Relaxed structures: GeBi2Te4

One point defect at a time was put into a sheet of strained GeBi2Te4: Bi-on-Ge antisite; Te vacancy (next to 3 Bi and 3 Ge); Ge-on-Te antisite (next to 6 Bi). The perfect cell has 28 atoms. Its lattice was held, and the atoms relaxed.

A sheet of GeBi2Te4, under +3% of biaxial strain in its plane, relaxed in PBE (GPAW):
28
Lattice="8.9333 0 0 -4.4666 7.7365 0 0 0 24.2009" pbc="T T F"
Te 0 0 6.573
Te 4.467 0 6.573
Te -2.233 3.868 6.573
Te 2.233 3.868 6.573
Ge 0 2.579 7.891
Ge 4.467 2.579 7.891
Ge -2.233 6.447 7.891
Ge 2.233 6.447 7.891
Te 2.233 1.289 10.067
Te 6.7 1.289 10.067
Te 0 5.158 10.067
Te 4.467 5.158 10.067
Bi 0 0 11.791
Bi 4.467 0 11.791
Bi -2.233 3.868 11.791
Bi 2.233 3.868 11.791
Te 0 2.579 13.837
Te 4.467 2.579 13.837
Te -2.233 6.447 13.837
Te 2.233 6.447 13.837
Bi 2.233 1.289 15.888
Bi 6.7 1.289 15.888
Bi 0 5.158 15.888
Bi 4.467 5.158 15.888
Te 0 0 17.588
Te 4.467 0 17.588
Te -2.233 3.868 17.588
Te 2.233 3.868 17.588

A neutral Bi-on-Ge antisite in a sheet of GeBi2Te4, under +3% of biaxial strain in its plane, 28-atom cell, spin-polarized, relaxed in PBE (GPAW):
28
Lattice="8.9333 0 0 -4.4666 7.7365 0 0 0 24.2009" pbc="T T F"
Te 2.383 3.955 6.485
Te 6.55 3.955 6.485
Te 4.467 7.564 6.485
Te 4.467 0 6.571
Bi 0 2.579 7.808
Ge 4.467 2.569 7.915
Ge -2.224 6.452 7.915
Ge 2.224 6.452 7.915
Te 2.255 1.277 10.101
Te 6.679 1.277 10.101
Te 0 5.182 10.101
Te 4.467 5.158 10.082
Bi 0 0.001 11.806
Bi -2.233 3.868 11.806
Bi 2.233 3.868 11.806
Bi 4.467 0 11.926
Te 0 2.579 13.821
Te 4.467 2.593 13.827
Te -2.246 6.44 13.827
Te 2.246 6.44 13.827
Bi 2.231 1.291 15.889
Bi 6.702 1.291 15.889
Bi 0 5.155 15.889
Bi 4.467 5.158 15.956
Te 0 0.026 17.583
Te 4.467 0 17.559
Te -2.211 3.855 17.583
Te 2.211 3.855 17.583

A neutral Te vacancy (next to 3 Bi and 3 Ge) in a sheet of GeBi2Te4, under +3% of biaxial strain in its plane, 28-atom cell, relaxed in PBE (GPAW):
27
Lattice="8.9333 0 0 -4.4666 7.7365 0 0 0 24.2009" pbc="T T F"
Te 6.643 3.897 6.57
Te 4.43 0.017 6.709
Te 8.904 0.011 6.66
Te 2.205 3.882 6.66
Ge -0.092 2.627 7.945
Ge 4.475 2.659 7.977
Ge -2.302 6.393 7.977
Ge 2.208 6.457 7.961
Te 6.714 1.294 10.131
Te 0 5.136 10.131
Te 4.402 5.19 10.129
Bi 0.202 0.236 11.71
Bi 2.126 3.569 11.709
Bi 6.622 3.909 11.728
Bi 0.106 7.671 11.978
Te 2.236 6.442 13.704
Te 0 2.574 13.822
Te 4.417 2.592 13.847
Te -2.273 6.476 13.847
Bi 6.667 1.237 15.835
Bi 2.196 1.306 15.832
Bi 0.025 5.206 15.835
Bi 4.511 5.128 15.969
Te 4.459 0 17.544
Te -2.214 3.853 17.547
Te 8.9 0.024 17.565
Te 2.192 3.878 17.565

A neutral Ge-on-Te antisite (next to 6 Bi) in a sheet of GeBi2Te4, under +3% of biaxial strain in its plane, 28-atom cell, relaxed in PBE (GPAW):
28
Lattice="8.9333 0 0 -4.4666 7.7365 0 0 0 24.2009" pbc="T T F"
Te 4.467 0 6.72
Te 2.237 3.87 6.673
Te 6.696 3.87 6.673
Te 4.467 7.732 6.673
Ge 0 2.579 7.972
Ge 4.467 2.628 8.025
Ge -2.276 6.422 8.025
Ge 2.276 6.422 8.025
Te 2.241 1.285 10.075
Te 6.693 1.285 10.075
Te 0 5.166 10.075
Te 4.467 5.158 10.051
Bi 4.467 0 11.778
Bi 0 0.136 11.923
Bi -2.115 3.8 11.923
Bi 2.115 3.8 11.923
Ge 0 2.579 13.708
Te 4.467 2.599 13.783
Te -2.251 6.437 13.783
Te 2.251 6.437 13.783
Bi 2.137 1.345 15.725
Bi 6.796 1.345 15.725
Bi 0 5.047 15.725
Bi 4.467 5.158 15.848
Te 4.467 0 17.342
Te 0 0.029 17.503
Te -2.208 3.854 17.503
Te 2.208 3.854 17.503
